Monoclinic MgSn4ZnO6 from first principles

The starting structure is that of SnO (P4/nmm), with 1/6 of the Sn replaced by Zn and 1/6 of the Sn replaced by Mg in one ordered arrangement.

How was it computed?
The geometry is from HSE06+D3 (VASP, 520 eV cutoff) under symmetry constraints. Values from r2SCAN+D3(BJ) (our DFT code) and the machine-learned potential SevenNet-l3i5+D3(BJ) follow a separate relaxation.

Computing times, on virtual CPUs of a shared AMD EPYC server
Method | k-points | One run
HSE06+D3 (VASP) | 3×3×3 | not given
r2SCAN+D3(BJ) (our DFT code) | 5×5×5 | 89 s on 1 CPU
MS0 (VASP) | 5×5×5 | not given
r2SCAN (VASP) | 5×5×5 | not given
HISS (our DFT code) | 3×3×3 | 85 s on 1 CPU
SevenNet-l3i5+D3(BJ) | n/a | under 1 s on 1 CPU
One run is the wall time to compute the 12-atom cell from scratch, at fixed geometry with those k-points, plus any analysis of its bands, orbitals and charges, which differs between methods. Semilocal runs correct the energies, forces and stresses of HSE06+D3 (VASP) and HISS (our DFT code) for a coarse k-mesh, and a single run's time leaves them out.

HSE06+D3 (VASP): In tests on layered crystals, this functional mostly had a layer's own lattice within 1%, but put the layers 2 to 3% too far apart. The HSE06+D3 k-mesh is coarse, which can put its gap about 0.05 eV off.

Where are the atoms?
The crystal is monoclinic (Cm). Its primitive cell in extended XYZ format, in Å:
12
Lattice="8.061 -2.6938 0.1317 8.061 2.6938 0.1317 0.0759 0 4.8066" pbc="T T T"
O 9.503 1.371 4.945
O 12.153 1.33 5.002
O 6.709 -1.367 0.134
O 9.503 -1.371 4.945
O 12.153 -1.33 5.002
O 6.709 1.367 0.134
Mg 5.336 0 0.612
Zn 8.163 0 4.415
Sn 2.745 0 3.695
Sn 10.777 0 1.306
Sn 16.112 0 1.37
Sn 13.524 0 3.929

What does the calculation predict?
Property | HSE06+D3 | r2SCAN+D3(BJ) | SevenNet-l3i5+D3(BJ)
Band gap (eV) | 1.27 | 0.86 | n/a
Formation energy (eV/atom) | n/a | −1.528 | −1.448
Volume per atom (Å³) | 17.39 | 17.07 | 17.67
Harmonic-mean electron mass (m_e) | 0.529 | 0.508 | n/a
Harmonic-mean hole mass (m_e) | 0.56 | 0.57 | n/a

In HSE06+D3 the gap is indirect; the valence edge is mainly Sn s and O p. rVV10 in our DFT code disagrees on the harmonic-mean hole mass, giving 0.84 m_e.

What is known of its stability?
At 0 K, rVV10 in our DFT code finds no imaginary vibration at the zone centre, though SevenNet-l3i5+D3(BJ) finds almost no stiffness against one strain.